Crystal record: MoTi2S4Se2 (P-3m1)

MoTi2S4Se2 was modelled from MoSn2S4Se2 (P-3m1; itself made from SnS2 by substitution) by replacing Sn by Ti.

How was it computed?
VASP relaxed the cell in r2SCAN+rVV10, with PBE PAW potentials (S, Ti_sv, Se, Mo_sv), a 450 eV cutoff, Gaussian smearing of 0.1 eV. A copy was also relaxed with rev-vdW-DF2 (VASP).

Computing times, on virtual CPUs of a shared Intel Xeon server
Method | k-points | One run
r2SCAN+rVV10 (VASP) | 9×9×2 | 3.8 min on 2 CPUs
rev-vdW-DF2 (VASP) | 9×9×2 | 1.9 min on 2 CPUs
MS1 (VASP) | 9×9×2 | 5 min on 1 CPU
HSE06 (VASP) | 5×5×1 | 3.8 min on 6 CPUs
One run is the wall time to compute the 9-atom cell from scratch, at fixed geometry with those k-points, plus any analysis of its bands, orbitals and charges, which differs between methods.

A machine-learned potential finds that this structure, once disturbed, distorts and gains at least 38 meV per atom. The formation energy's elemental references include the S8 molecule. The density of states is a broadened average over interpolated bands, and can be 20% or more from the value at the Fermi level itself.

Where are the atoms?
The crystal is trigonal (P-3m1). Its primitive cell in fractional coordinates:
a, b, c = 3.392, 3.392, 17.727 Å; α, β, γ = 90°, 90°, 120°
S 0.3333 0.6667 0.2576
S 0.6667 0.3333 0.4175
S 0.3333 0.6667 0.5825
S 0.6667 0.3333 0.7424
Se 0.3333 0.6667 0.9116
Se 0.6667 0.3333 0.0884
Mo 0 0 0.5
Ti 0 0 0.8202
Ti 0 0 0.1798

What does the calculation predict?
Property | r2SCAN+rVV10 | rev-vdW-DF2
Formation energy (eV/atom) | −1.195 | −1.110
Volume per atom (Å³) | 19.62 | 19.14
Density of states at E_F (states/eV per atom) | 0.33 | 0.37

It has no band gap in r2SCAN+rVV10, and the states at the Fermi level are mainly Ti d and Mo d. With 13×13×3 k-points in place of 9×9×2, r2SCAN+rVV10 gives a density of states at E_F of 0.29 states/eV per atom.